Trigonal Ti4S5Se3 from first principles

This crystal was built from Mo4S5Se3 (P3m1; itself made from MoS2 by substitution) by replacing Mo by Ti.

How was it computed?
PBE+D3(BJ): plane-wave DFT, gave the structure

Computing times, on virtual CPUs of a shared Intel Xeon (Granite Rapids) server
Method | k-points | One run
PBE+D3(BJ) | 12×12×1 | 63 s on 1 CPU
One run is the wall time to compute the 12-atom cell from scratch, at fixed geometry with those k-points, plus any analysis of its bands, orbitals and charges, which differs between methods.

The density of states is a broadened average over interpolated bands, and can be 20% or more from the value at the Fermi level itself. The formation energy's elemental references include the S8 molecule.

Where are the atoms?
data_Ti4S5Se3
_symmetry_space_group_name_H-M 'P3m1'
_symmetry_Int_Tables_number 156
_cell_length_a 3.363
_cell_length_b 3.363
_cell_length_c 23.61
_cell_angle_alpha 90
_cell_angle_beta 90
_cell_angle_gamma 120
loop_
_atom_site_label
_atom_site_fract_x
_atom_site_fract_y
_atom_site_fract_z
S1 0.3333 0.6667 0.3092
S2 0 0 0.1907
S3 0 0 0.0652
S4 0 0 0.6861
S5 0 0 0.5607
Se1 0.3333 0.6667 0.4406
Se2 0.3333 0.6667 0.8065
Se3 0.3333 0.6667 0.9446
Ti1 0.3333 0.6667 0.1281
Ti2 0 0 0.3693
Ti3 0.3333 0.6667 0.6234
Ti4 0 0 0.8756

What does the calculation predict?
Property | PBE+D3(BJ)
Formation energy (eV/atom) | −1.169
Volume per atom (Å³) | 19.28
Density of states within 0.4 eV of E_F (states/eV per atom) | 0.40

It has no band gap in PBE+D3(BJ), and the states at the Fermi level are mainly Ti d. The tight-binding model GFN1-xTB disagrees on the density of states within 0.4 eV of E_F, giving 0.81 states/eV per atom.